Relaxed structures: EuTiO3Cl

The outermost plane of O on both faces of a (100) film of EuTiO3Cl was replaced by S or Se. The film has 24 atoms in its cell. They relaxed, at the in-plane lattice that an earlier step gave it.

A (100) film of EuTiO3Cl, about 9 Å thick, spin-polarized, relaxed in PBEsol:
24
Lattice="3.8816 0 0 0 10.017 0 0 0 21.738" pbc="T T F"
O 0 6.4 6.545
Eu 1.941 7.175 6.978
O 1.941 4.954 7.403
Cl 1.941 9.781 7.401
Ti 0 4.671 7.653
O 0 2.874 7.798
O 0 4.776 9.428
Ti 0 2.698 9.63
O 0 0.851 9.727
Cl 1.941 7.267 9.719
O 1.941 2.584 10.079
Eu 1.941 0.056 10.268
Eu 0 5.769 11.47
O 0 3.241 11.659
O 1.941 4.973 12.011
Cl 0 8.574 12.019
Ti 1.941 3.127 12.108
O 1.941 1.049 12.309
O 1.941 2.95 13.94
Ti 1.941 1.154 14.085
O 0 0.87 14.335
Cl 0 6.061 14.337
Eu 0 8.667 14.76
O 1.941 9.442 15.193

A (100) film of EuTiO3Cl, about 9 Å thick, spin-polarized, relaxed in r2SCAN:
24
Lattice="3.8816 0 0 0 10.017 0 0 0 21.738" pbc="T T F"
O 0 6.359 6.467
Eu 1.941 7.181 6.912
Cl 1.941 9.803 7.344
O 1.941 4.965 7.401
Ti 0 4.675 7.62
O 0 2.874 7.781
O 0 4.775 9.412
Ti 0 2.704 9.61
O 0 0.849 9.72
Cl 1.941 7.278 9.693
O 1.941 2.582 10.077
Eu 1.941 0.066 10.284
Eu 0 5.758 11.454
O 0 3.243 11.661
O 1.941 4.975 12.018
Cl 0 8.564 12.045
Ti 1.941 3.121 12.128
O 1.941 1.05 12.326
O 1.941 2.951 13.957
Ti 1.941 1.15 14.118
O 0 0.86 14.337
Cl 0 6.039 14.394
Eu 0 8.66 14.826
O 1.941 9.482 15.271

A (100) film of EuTiO3Cl, about 9 Å thick, with S for the outermost O, spin-polarized, relaxed in PBEsol:
24
Lattice="3.8816 0 0 0 10.017 0 0 0 21.6482" pbc="T T F"
S 0 6.118 5.492
Eu 1.941 7.234 6.839
O 1.941 5.065 7.428
Cl 1.941 9.802 7.41
Ti 0 4.574 7.565
O 0 2.824 7.737
O 0 4.741 9.348
Ti 0 2.681 9.615
Cl 1.941 7.272 9.645
O 0 0.853 9.718
O 1.941 2.593 10.04
Eu 1.941 0.034 10.276
Eu 0 5.791 11.373
O 0 3.232 11.608
O 1.941 4.972 11.931
Ti 1.941 3.144 12.034
Cl 0 8.569 12.004
O 1.941 1.084 12.3
O 1.941 3.001 13.911
Ti 1.941 1.251 14.083
O 0 0.76 14.22
Cl 0 6.04 14.238
Eu 0 8.608 14.81
S 1.941 9.723 16.157

A (100) film of EuTiO3Cl, about 9 Å thick, with S for the outermost O, spin-polarized, relaxed in r2SCAN:
24
Lattice="3.8816 0 0 0 10.017 0 0 0 21.6482" pbc="T T F"
S 0 6.088 5.413
Eu 1.941 7.243 6.763
Cl 1.941 9.826 7.348
O 1.941 5.073 7.399
Ti 0 4.569 7.531
O 0 2.821 7.717
O 0 4.736 9.324
Ti 0 2.685 9.6
Cl 1.941 7.279 9.616
O 0 0.854 9.709
O 1.941 2.595 10.04
Eu 1.941 0.036 10.284
Eu 0 5.789 11.364
O 0 3.229 11.608
O 1.941 4.97 11.939
Ti 1.941 3.14 12.049
Cl 0 8.563 12.032
O 1.941 1.089 12.324
O 1.941 3.004 13.931
Ti 1.941 1.256 14.117
O 0 0.752 14.249
Cl 0 6.015 14.3
Eu 0 8.599 14.885
S 1.941 9.754 16.235

A (100) film of EuTiO3Cl, about 9 Å thick, with Se for the outermost O, spin-polarized, relaxed in PBEsol:
24
Lattice="3.8816 0 0 0 10.017 0 0 0 21.6482" pbc="T T F"
Se 0 6.083 5.257
Eu 1.941 7.255 6.832
O 1.941 5.072 7.39
Cl 1.941 9.814 7.413
Ti 0 4.559 7.561
O 0 2.815 7.735
O 0 4.739 9.337
Ti 0 2.676 9.62
Cl 1.941 7.27 9.638
O 0 0.855 9.721
O 1.941 2.596 10.042
Eu 1.941 0.029 10.279
Eu 0 5.796 11.369
O 0 3.229 11.606
O 1.941 4.97 11.928
Ti 1.941 3.149 12.028
Cl 0 8.572 12.01
O 1.941 1.085 12.312
O 1.941 3.009 13.913
Ti 1.941 1.266 14.088
Cl 0 6.028 14.235
O 0 0.753 14.259
Eu 0 8.587 14.817
Se 1.941 9.759 16.391

A (100) film of EuTiO3Cl, about 9 Å thick, with Se for the outermost O, spin-polarized, relaxed in r2SCAN:
24
Lattice="3.8816 0 0 0 10.017 0 0 0 21.6482" pbc="T T F"
Se 0 6.033 5.164
Eu 1.941 7.266 6.747
O 1.941 5.076 7.354
Cl 1.941 9.84 7.351
Ti 0 4.549 7.524
O 0 2.808 7.716
O 0 4.732 9.31
Ti 0 2.678 9.606
Cl 1.941 7.277 9.603
O 0 0.855 9.714
O 1.941 2.598 10.043
Eu 1.941 0.03 10.293
Eu 0 5.795 11.355
O 0 3.227 11.605
O 1.941 4.97 11.934
Ti 1.941 3.146 12.043
Cl 0 8.565 12.045
O 1.941 1.092 12.339
O 1.941 3.016 13.932
Ti 1.941 1.276 14.124
O 0 0.749 14.294
Cl 0 6.002 14.298
Eu 0 8.575 14.901
Se 1.941 9.808 16.484
